Relaxed structures: BPO4

In BPO4, one P atom in 5 was replaced by Si, V or Sn. All runs used one cell of 30 atoms, in which the atoms and the lattice relaxed.

V substituting for P in BPO4 (I-4), 1 in 5, relaxed in r2SCAN (VASP):
{"group": "I-4", "cell": {"a": 9.885, "c": 6.764}, "sites": [["B", "2d", 0, 0.5, 0.75], ["B", "8g", 0.1026, 0.2096, 0.2615], ["O", "8g", 0, 0.8574, 0.142], ["O", "8g", 0.0375, 0.3066, 0.3941], ["O", "8g", 0.0677, 0.3966, 0.8707], ["O", "8g", 0.1036, 0.825, 0.6284], ["O", "8g", 0.1994, 0.2809, 0.1355], ["P", "8g", 0.0978, 0.6964, 0.5039], ["V", "2a", 0, 0, 0]]}

V substituting for P in BPO4 (I-4), 1 in 5, relaxed in PBEsol (VASP):
{"group": "I-4", "cell": {"a": 9.965, "c": 6.779}, "sites": [["B", "2d", 0, 0.5, 0.75], ["B", "8g", 0.1029, 0.2094, 0.2616], ["O", "8g", 0.0025, 0.1413, 0.1417], ["O", "8g", 0.0376, 0.3056, 0.3938], ["O", "8g", 0.0675, 0.3975, 0.8708], ["O", "8g", 0.1045, 0.8248, 0.6284], ["O", "8g", 0.1989, 0.281, 0.1363], ["P", "8g", 0.0977, 0.6963, 0.5035], ["V", "2a", 0, 0, 0]]}
